Ga2ZrO5 (Cmcm)

This crystal was derived from Al2TiO5 (Cmcm) by replacing Ti by Zr, then replacing Al by Ga.

We optimised the atoms and lattice with plane-wave r2SCAN in our DFT code, keeping the symmetry. We then ran the hybrid HSE06 (VASP) on the result. For comparison we relaxed it with PBEsol (our DFT code) and the machine-learned potential MACE-MPA-0.

Computing times, on virtual CPUs of a shared Intel Xeon (Granite Rapids) server
Method | k-points | One run
r2SCAN (our DFT code) | 7×7×2 | 1.9 min on 1 CPU
r2SCAN (VASP) | 7×7×2 | not given
PBEsol (our DFT code) | 7×7×2 | 1.7 min on 1 CPU
r2SCAN+D3(BJ)-ATM (our DFT code) | 7×7×2 | 80 s on 1 CPU
HSE06 (VASP) | 4×4×1 | not given
MACE-MPA-0 | n/a | 1 s on 1 CPU
One run is the wall time to compute the 16-atom cell from scratch, at fixed geometry with those k-points, plus any analysis of its bands, orbitals and charges, which differs between methods.

A machine-learned potential finds that this structure, once disturbed, distorts and gains at least 6 meV per atom.

data_Ga2ZrO5
_symmetry_space_group_name_H-M 'Cmcm'
_symmetry_Int_Tables_number 63
_cell_length_a 3.688
_cell_length_b 9.927
_cell_length_c 10.558
_cell_angle_alpha 90
_cell_angle_beta 90
_cell_angle_gamma 90
loop_
_atom_site_label
_atom_site_fract_x
_atom_site_fract_y
_atom_site_fract_z
O1 0 0.1937 0.0672
O2 0 0.4591 0.1147
O3 0 0.7315 0.25
Ga1 0 0.6356 0.049
Zr1 0 0.3159 0.25

Zr has 6 O at 2.02 to 2.28 Å; Ga has 6 O at 1.88 to 2.33 Å.

Property | r2SCAN | HSE06 | PBEsol | MACE-MPA-0
Band gap (eV) | 4.25 | 5.30 | 3.54 | n/a
Formation energy (eV/atom) | −2.612 | n/a | −2.440 | −2.508
Volume per atom (Å³) | 12.08 | n/a | 12.07 | 12.54
Bulk modulus (GPa) | n/a | n/a | n/a | 138
Harmonic-mean electron mass (m_e) | 0.391 | n/a | 0.383 | n/a
Harmonic-mean hole mass (m_e) | 1.57 | n/a | 1.46 | n/a

In r2SCAN the gap is indirect; the valence edge is mainly O p; the conduction edge is mainly Ga s and O s.

At 0 K, MACE-MPA-0 finds a vibration that is very soft or unstable.